Relaxed structures: VPt3

In VPt3, one V atom in 9 was replaced by In or Sn. All runs used one cell of 36 atoms, in which the atoms and the lattice relaxed.

In substituting for V in VPt3 (I4/mmm), 1 in 9, spin-polarized, relaxed in r2SCAN:
{"group": "I4/mmm", "cell": {"a": 11.639, "c": 7.916}, "sites": [["In", "2a", 0, 0, 0], ["Pt", "2b", 0, 0, 0.5], ["Pt", "4d", 0, 0.5, 0.25], ["Pt", "8h", 0.1707, 0.1707, 0], ["Pt", "8j", 0, 0.3358, 0.5], ["Pt", "16k", 0.1664, 0.3336, 0.25], ["Pt", "16n", 0, 0.1691, 0.2576], ["V", "8h", 0.1682, 0.1682, 0.5], ["V", "8i", 0, 0.3326, 0]]}

In substituting for V in VPt3 (I4/mmm), 1 in 9, spin-polarized, relaxed in PBEsol:
{"group": "I4/mmm", "cell": {"a": 11.578, "c": 7.829}, "sites": [["In", "2a", 0, 0, 0], ["Pt", "2b", 0, 0, 0.5], ["Pt", "4d", 0, 0.5, 0.25], ["Pt", "8h", 0.1714, 0.1714, 0], ["Pt", "8j", 0, 0.3371, 0.5], ["Pt", "16k", 0.1663, 0.3337, 0.25], ["Pt", "16n", 0, 0.1694, 0.2579], ["V", "8h", 0.1676, 0.1676, 0.5], ["V", "8i", 0, 0.3317, 0]]}

Sn substituting for V in VPt3 (I4/mmm), 1 in 9, spin-polarized, relaxed in r2SCAN:
{"group": "I4/mmm", "cell": {"a": 11.645, "c": 7.913}, "sites": [["Pt", "2b", 0, 0, 0.5], ["Pt", "4d", 0, 0.5, 0.25], ["Pt", "8h", 0.1709, 0.1709, 0], ["Pt", "8j", 0, 0.3348, 0.5], ["Pt", "16k", 0.1664, 0.3336, 0.25], ["Pt", "16n", 0, 0.1689, 0.2564], ["Sn", "2a", 0, 0, 0], ["V", "8h", 0.1683, 0.1683, 0.5], ["V", "8i", 0, 0.3335, 0]]}

Sn substituting for V in VPt3 (I4/mmm), 1 in 9, spin-polarized, relaxed in PBEsol:
{"group": "I4/mmm", "cell": {"a": 11.581, "c": 7.834}, "sites": [["Pt", "2b", 0, 0, 0.5], ["Pt", "4d", 0, 0.5, 0.25], ["Pt", "8h", 0.1715, 0.1715, 0], ["Pt", "8j", 0, 0.3358, 0.5], ["Pt", "16k", 0.1663, 0.3337, 0.25], ["Pt", "16n", 0, 0.1691, 0.2569], ["Sn", "2a", 0, 0, 0], ["V", "8h", 0.1677, 0.1677, 0.5], ["V", "8i", 0, 0.3328, 0]]}
